Relaxed structures: Hf3Si2

Films of Hf3Si2 with (100) faces were cut to different thicknesses. Each has the bulk's composition, and bare surfaces. The in-plane lattice was held at the bulk's, and all atoms relaxed.

The (100) surface of Hf3Si2 (P4/mbm), 3.5 Å film, relaxed in r2SCAN (VASP):
5
Lattice="6.991 0 0 0 3.6591 0 0 0 15.4261" pbc="T T F"
Hf 5.776 1.83 6.665
Si 0.798 0 6.804
Hf 3.495 0 7.713
Si 6.193 0 8.622
Hf 1.215 1.83 8.761

The (100) surface of Hf3Si2 (P4/mbm), 3.5 Å film, relaxed in PBEsol (GPAW):
5
Lattice="6.9867 0 0 0 3.6181 0 0 0 15.4261" pbc="T T F"
Hf 5.748 1.809 6.673
Si 0.799 0 6.791
Hf 3.493 0 7.713
Si 6.188 0 8.635
Hf 1.238 1.809 8.753

The (100) surface of Hf3Si2 (P4/mbm), 7.0 Å film, relaxed in r2SCAN (VASP):
10
Lattice="6.991 0 0 0 3.6591 0 0 0 18.9142" pbc="T T F"
Hf 5.838 1.83 6.645
Si 0.82 0 6.888
Hf 3.508 0 7.656
Si 6.127 0 8.609
Hf 1.184 1.83 8.963
Hf 4.679 1.83 9.951
Si 2.632 0 10.305
Hf 0.013 0 11.258
Si 4.316 0 12.026
Hf 2.342 1.83 12.269

The (100) surface of Hf3Si2 (P4/mbm), 7.0 Å film, relaxed in PBEsol (GPAW):
10
Lattice="6.9867 0 0 0 3.6181 0 0 0 18.9142" pbc="T T F"
Hf 5.808 1.809 6.637
Si 0.833 0 6.868
Hf 3.505 0 7.674
Si 6.129 0 8.601
Hf 1.192 1.809 8.961
Hf 4.686 1.809 9.954
Si 2.636 0 10.313
Hf 0.011 0 11.24
Si 4.326 0 12.046
Hf 2.314 1.809 12.277

The (100) surface of Hf3Si2 (P4/mbm), 10.5 Å film, relaxed in r2SCAN (VASP):
15
Lattice="6.991 0 0 0 3.6591 0 0 0 22.4023" pbc="T T F"
Hf 5.798 1.83 6.635
Si 0.785 0 6.876
Hf 3.484 0 7.673
Si 6.097 0 8.595
Hf 1.195 1.83 8.924
Hf 4.677 1.83 9.975
Si 2.628 0 10.332
Hf 0 0 11.201
Si 4.363 0 12.07
Hf 2.314 1.83 12.427
Hf 5.796 1.83 13.479
Si 0.894 0 13.807
Hf 3.507 0 14.729
Si 6.206 0 15.527
Hf 1.193 1.83 15.767

The (100) surface of Hf3Si2 (P4/mbm), 10.5 Å film, relaxed in PBEsol (GPAW):
15
Lattice="6.9867 0 0 0 3.6181 0 0 0 22.4023" pbc="T T F"
Hf 5.771 1.809 6.626
Si 0.792 0 6.86
Hf 3.482 0 7.685
Si 6.098 0 8.591
Hf 1.198 1.809 8.923
Hf 4.679 1.809 9.975
Si 2.624 0 10.332
Hf 0 0 11.201
Si 4.363 0 12.07
Hf 2.308 1.809 12.427
Hf 5.789 1.809 13.48
Si 0.889 0 13.811
Hf 3.505 0 14.717
Si 6.194 0 15.542
Hf 1.216 1.809 15.777

The (100) surface of Hf3Si2 (P4/mbm), 14.0 Å film, relaxed in r2SCAN (VASP):
20
Lattice="6.991 0 0 0 3.6591 0 0 0 25.8904" pbc="T T F"
Hf 5.815 1.83 6.636
Si 0.8 0 6.87
Hf 3.5 0 7.671
Si 6.115 0 8.597
Hf 1.211 1.83 8.919
Hf 4.697 1.83 9.973
Si 2.637 0 10.325
Hf 0.011 0 11.211
Si 4.371 0 12.056
Hf 2.301 1.83 12.411
Hf 5.796 1.83 13.479
Si 0.876 0 13.835
Hf 3.507 0 14.679
Si 6.132 0 15.565
Hf 1.201 1.83 15.918
Hf 4.707 1.83 16.971
Si 2.62 0 17.293
Hf 0.004 0 18.219
Si 4.296 0 19.021
Hf 2.32 1.83 19.254

The (100) surface of Hf3Si2 (P4/mbm), 14.0 Å film, relaxed in PBEsol (GPAW):
20
Lattice="6.9867 0 0 0 3.6181 0 0 0 25.8904" pbc="T T F"
Hf 5.786 1.809 6.623
Si 0.809 0 6.849
Hf 3.497 0 7.684
Si 6.117 0 8.589
Hf 1.213 1.809 8.916
Hf 4.699 1.809 9.967
Si 2.634 0 10.323
Hf 0.014 0 11.208
Si 4.373 0 12.056
Hf 2.298 1.809 12.412
Hf 5.791 1.809 13.479
Si 0.879 0 13.835
Hf 3.507 0 14.682
Si 6.128 0 15.567
Hf 1.206 1.809 15.923
Hf 4.707 1.809 16.974
Si 2.624 0 17.302
Hf 0.004 0 18.207
Si 4.303 0 19.041
Hf 2.293 1.809 19.267
